Relaxed structures: Ni3In

A uniaxial stress strained Ni3In along [001]. Positive strain is tensile. The atoms and the rest of the lattice relaxed, so that the only stress is the imposed one.

Ni3In (Pm-3m), spin-polarized, relaxed in HSE12:
{"group": "Pm-3m", "cell": {"a": 3.728}, "sites": [["In", "1a", 0, 0, 0], ["Ni", "3c", 0, 0.5, 0.5]]}

Ni3In (Pm-3m), -2.4% uniaxial strain along [001], spin-polarized, relaxed in r2SCAN:
{"group": "P4/mmm", "cell": {"a": 3.735, "c": 3.61}, "sites": [["In", "1a", 0, 0, 0], ["Ni", "1c", 0.5, 0.5, 0], ["Ni", "2e", 0, 0.5, 0.5]]}

Ni3In (Pm-3m), -2.4% uniaxial strain along [001], spin-polarized, relaxed in PBEsol:
{"group": "P4/mmm", "cell": {"a": 3.72, "c": 3.595}, "sites": [["In", "1a", 0, 0, 0], ["Ni", "1c", 0.5, 0.5, 0], ["Ni", "2e", 0, 0.5, 0.5]]}

Ni3In (Pm-3m), -2.4% uniaxial strain along [001], spin-polarized, relaxed in HSE06:
{"group": "P4/mmm", "cell": {"a": 3.768, "c": 3.636}, "sites": [["In", "1a", 0, 0, 0], ["Ni", "1c", 0.5, 0.5, 0], ["Ni", "2e", 0, 0.5, 0.5]]}

Ni3In (Pm-3m), -1.2% uniaxial strain along [001], spin-polarized, relaxed in r2SCAN:
{"group": "P4/mmm", "cell": {"a": 3.716, "c": 3.654}, "sites": [["In", "1a", 0, 0, 0], ["Ni", "1c", 0.5, 0.5, 0], ["Ni", "2e", 0, 0.5, 0.5]]}

Ni3In (Pm-3m), -1.2% uniaxial strain along [001], spin-polarized, relaxed in PBEsol:
{"group": "P4/mmm", "cell": {"a": 3.701, "c": 3.639}, "sites": [["In", "1a", 0, 0, 0], ["Ni", "1c", 0.5, 0.5, 0], ["Ni", "2e", 0, 0.5, 0.5]]}

Ni3In (Pm-3m), -1.2% uniaxial strain along [001], spin-polarized, relaxed in HSE06:
{"group": "P4/mmm", "cell": {"a": 3.744, "c": 3.68}, "sites": [["In", "1a", 0, 0, 0], ["Ni", "1c", 0.5, 0.5, 0], ["Ni", "2e", 0, 0.5, 0.5]]}

Ni3In (Pm-3m), +1.2% uniaxial strain along [001], spin-polarized, relaxed in r2SCAN:
{"group": "P4/mmm", "cell": {"a": 3.682, "c": 3.743}, "sites": [["In", "1a", 0, 0, 0], ["Ni", "1c", 0.5, 0.5, 0], ["Ni", "2e", 0, 0.5, 0.5]]}

Ni3In (Pm-3m), +1.2% uniaxial strain along [001], spin-polarized, relaxed in PBEsol:
{"group": "P4/mmm", "cell": {"a": 3.666, "c": 3.727}, "sites": [["In", "1a", 0, 0, 0], ["Ni", "1c", 0.5, 0.5, 0], ["Ni", "2e", 0, 0.5, 0.5]]}

Ni3In (Pm-3m), +1.2% uniaxial strain along [001], spin-polarized, relaxed in HSE06:
{"group": "P4/mmm", "cell": {"a": 3.708, "c": 3.77}, "sites": [["In", "1a", 0, 0, 0], ["Ni", "1c", 0.5, 0.5, 0], ["Ni", "2e", 0, 0.5, 0.5]]}

Ni3In (Pm-3m), +2.4% uniaxial strain along [001], spin-polarized, relaxed in r2SCAN:
{"group": "P4/mmm", "cell": {"a": 3.667, "c": 3.788}, "sites": [["In", "1a", 0, 0, 0], ["Ni", "1c", 0.5, 0.5, 0], ["Ni", "2e", 0, 0.5, 0.5]]}

Ni3In (Pm-3m), +2.4% uniaxial strain along [001], spin-polarized, relaxed in PBEsol:
{"group": "P4/mmm", "cell": {"a": 3.65, "c": 3.771}, "sites": [["In", "1a", 0, 0, 0], ["Ni", "1c", 0.5, 0.5, 0], ["Ni", "2e", 0, 0.5, 0.5]]}

Ni3In (Pm-3m), +2.4% uniaxial strain along [001], spin-polarized, relaxed in HSE06:
{"group": "P4/mmm", "cell": {"a": 3.692, "c": 3.814}, "sites": [["In", "1a", 0, 0, 0], ["Ni", "1c", 0.5, 0.5, 0], ["Ni", "2e", 0, 0.5, 0.5]]}

Ni3In (Pm-3m), +2.4% uniaxial strain along [001], spin-polarized, relaxed in HSE12:
{"group": "P4/mmm", "cell": {"a": 3.689, "c": 3.817}, "sites": [["In", "1a", 0, 0, 0], ["Ni", "1c", 0.5, 0.5, 0], ["Ni", "2e", 0, 0.5, 0.5]]}

Ni3In (Pm-3m), +2.4% uniaxial strain along [001], other dimensions held, spin-polarized, relaxed in r2SCAN:
{"group": "P4/mmm", "cell": {"a": 3.699, "c": 3.788}, "sites": [["In", "1a", 0, 0, 0], ["Ni", "1c", 0.5, 0.5, 0], ["Ni", "2e", 0, 0.5, 0.5]]}

Ni3In (Pm-3m), +2.4% uniaxial strain along [001], other dimensions held, spin-polarized, relaxed in PBEsol:
{"group": "P4/mmm", "cell": {"a": 3.683, "c": 3.771}, "sites": [["In", "1a", 0, 0, 0], ["Ni", "1c", 0.5, 0.5, 0], ["Ni", "2e", 0, 0.5, 0.5]]}

Ni3In (Pm-3m), +2.4% uniaxial strain along [001], other dimensions held, spin-polarized, relaxed in HSE06:
{"group": "P4/mmm", "cell": {"a": 3.725, "c": 3.814}, "sites": [["In", "1a", 0, 0, 0], ["Ni", "1c", 0.5, 0.5, 0], ["Ni", "2e", 0, 0.5, 0.5]]}
